Relaxed structures: Pb2Si

Films of Pb2Si with (010) faces were cut to different thicknesses. Each has the bulk's composition, and bare surfaces. Indices refer to the conventional cell of the ordered crystal (Imm2). The in-plane lattice was held at the bulk's, and all atoms relaxed.

Pb2Si (Imm2), relaxed in PBE (VASP):
{"group": "Imm2", "cell": {"a": 4.509, "b": 13.889, "c": 6.694}, "sites": [["Pb", "2a", 0, 0, 0.0448], ["Pb", "2b", 0, 0.5, 0.2407], ["Pb", "4d", 0, 0.3189, 0.983], ["Si", "4d", 0, 0.1694, 0.2492]]}

The (010) surface of Pb2Si (Imm2), 6.9 Å film, relaxed in PBE (VASP) (doubtful: the cells may differ in a second way, such as a distortion that only some of them made, so their differences needn't come from the stated change):
6
Lattice="4.5093 0 0 0 6.6944 0 0 0 18.0295" pbc="T T F"
Pb 0 5.203 6.642
Si 2.255 6.442 7.802
Pb 0 1.315 9.015
Pb 2.255 3.845 9.015
Si 2.255 6.442 10.227
Pb 0 5.203 11.388

The (010) surface of Pb2Si (Imm2), 13.9 Å film, relaxed in PBE (VASP) (doubtful: the cells may differ in a second way, such as a distortion that only some of them made, so their differences needn't come from the stated change):
12
Lattice="4.5093 0 0 0 6.6944 0 0 0 24.9728" pbc="T T F"
Pb 0 6.5 7.747
Pb 2.255 3.629 7.881
Si 2.255 6.095 9.42
Pb 0 2.269 10.194
Si 2.255 4.048 10.714
Pb 0 5.91 11.62
Pb 2.255 2.563 13.352
Si 0 0.701 14.259
Pb 2.255 5.616 14.779
Si 0 2.748 15.553
Pb 0 0.281 17.092
Pb 2.255 3.153 17.226

The (010) surface of Pb2Si (Imm2), 20.8 Å film, relaxed in PBE (VASP) (doubtful: the cells may differ in a second way, such as a distortion that only some of them made, so their differences needn't come from the stated change):
18
Lattice="4.5093 0 0 0 6.6944 0 0 0 31.916" pbc="T T F"
Pb 0 0.039 7.972
Pb 2.255 4.298 8.571
Si 2.255 0.215 9.881
Pb 0 2.291 10.417
Si 2.255 5.061 11.345
Si 0 0.987 12.939
Pb 0 4.895 13.033
Pb 2.255 2.204 14.046
Pb 0 0.453 15.958
Pb 2.255 4.751 15.958
Pb 2.255 2.204 17.87
Pb 0 4.895 18.883
Si 0 0.987 18.977
Si 2.255 5.061 20.571
Pb 0 2.291 21.499
Si 2.255 0.215 22.035
Pb 2.255 4.298 23.345
Pb 0 0.039 23.944
